Relaxed structures: K2La2Ti3O10

In K2La2Ti3O10, every Ti atom was replaced by V, Zr, Sn or Hf. Each began in the structure of K2La2Ti3O10, and the atoms and the lattice relaxed within its symmetry.

K2La2Hf3O10 (I4/mmm), held on the lattice of K2La2Ti3O10, relaxed in PBE (VASP):
{"group": "I4/mmm", "cell": {"a": 3.908, "c": 30.053}, "sites": [["Hf", "2a", 0, 0, 0], ["Hf", "4e", 0, 0, 0.1439], ["K", "4e", 0, 0, 0.2881], ["La", "4e", 0, 0, 0.4268], ["O", "4c", 0, 0.5, 0], ["O", "4e", 0, 0, 0.0674], ["O", "4e", 0, 0, 0.2068], ["O", "8g", 0, 0.5, 0.1262]]}
